Relaxed structures: HgAsP

In HgAsP, one P atom in 16 was replaced by Se or Sb. All runs used one cell of 48 atoms, in which the atoms and the lattice relaxed.

HgAsP (R3m), relaxed in PBEsol (our DFT code):
{"group": "R3m", "cell": {"a": 3.392, "c": 21.771}, "sites": [["As", "3a", 0, 0, 0.7953], ["Hg", "3a", 0, 0, 0.99], ["P", "3a", 0, 0, 0.523]]}

HgAsP (R3m), relaxed in r2SCAN (VASP):
{"group": "R3m", "cell": {"a": 3.433, "c": 23.142}, "sites": [["As", "3a", 0, 0, 0.8244], ["Hg", "3a", 0, 0, 0.0176], ["P", "3a", 0, 0, 0.5473]]}

HgAsP (R3m), relaxed in HISS (our DFT code):
{"group": "R3m", "cell": {"a": 3.403, "c": 23.392}, "sites": [["As", "3a", 0, 0, 0.175], ["Hg", "3a", 0, 0, 0.9819], ["P", "3a", 0, 0, 0.4536]]}

Se substituting for P in HgAsP (R3m), 1 in 16, relaxed in PBEsol (our DFT code):
{"group": "R3m", "cell": {"a": 13.66, "c": 20.722}, "sites": [["As", "3a", 0, 0, 0.0305], ["As", "9b", 0.0825, 0.165, 0.7275], ["As", "9b", 0.1647, 0.0824, 0.3839], ["As", "9b", 0.1681, 0.3361, 0.3882], ["As", "18c", 0.0792, 0.4112, 0.7111], ["Hg", "3a", 0, 0, 0.2414], ["Hg", "9b", 0.0231, 0.5115, 0.2521], ["Hg", "9b", 0.1014, 0.2028, 0.9157], ["Hg", "9b", 0.1703, 0.0852, 0.5825], ["Hg", "18c", 0.0069, 0.2409, 0.2458], ["P", "9b", 0.0038, 0.5019, 0.7754], ["P", "9b", 0.0831, 0.1661, 0.4491], ["P", "9b", 0.1599, 0.08, 0.1006], ["P", "18c", 0.0016, 0.256, 0.7854], ["Se", "3a", 0, 0, 0.8071]]}

Se substituting for P in HgAsP (R3m), 1 in 16, relaxed in r2SCAN (VASP) (doubtful: it relaxed to a cell whose proportions differ from the given one's by over 8%):
{"group": "R3m", "cell": {"a": 13.786, "c": 22.834}, "sites": [["As", "3a", 0, 0, 0.052], ["As", "9b", 0.0877, 0.1755, 0.7196], ["As", "9b", 0.1665, 0.0833, 0.3875], ["As", "9b", 0.1669, 0.3338, 0.3878], ["As", "18c", 0.0005, 0.2501, 0.053], ["Hg", "3a", 0, 0, 0.2465], ["Hg", "9b", 0.0855, 0.171, 0.9144], ["Hg", "9b", 0.1666, 0.0833, 0.5804], ["Hg", "9b", 0.1669, 0.3338, 0.583], ["Hg", "18c", 0.0011, 0.2496, 0.2471], ["P", "9b", 0.0005, 0.5003, 0.7771], ["P", "9b", 0.0833, 0.1667, 0.4445], ["P", "9b", 0.166, 0.083, 0.1093], ["P", "18c", 0.001, 0.2514, 0.7775], ["Se", "3a", 0, 0, 0.782]]}

Sb substituting for P in HgAsP (R3m), 1 in 16, relaxed in PBEsol (our DFT code):
{"group": "R3m", "cell": {"a": 13.696, "c": 21.06}, "sites": [["As", "3a", 0, 0, 0.0331], ["As", "9b", 0.0813, 0.1627, 0.7354], ["As", "9b", 0.1653, 0.0827, 0.3797], ["As", "9b", 0.1692, 0.3383, 0.3884], ["As", "18c", 0.0802, 0.4111, 0.7113], ["Hg", "3a", 0, 0, 0.2379], ["Hg", "9b", 0.0282, 0.5141, 0.2493], ["Hg", "9b", 0.1102, 0.2203, 0.9178], ["Hg", "9b", 0.1638, 0.0819, 0.5821], ["Hg", "18c", 0.0126, 0.2458, 0.245], ["P", "9b", 0.0021, 0.5011, 0.7721], ["P", "9b", 0.0821, 0.1642, 0.4441], ["P", "9b", 0.1607, 0.0804, 0.1011], ["P", "18c", 0.0012, 0.26, 0.7855], ["Sb", "3a", 0, 0, 0.8255]]}
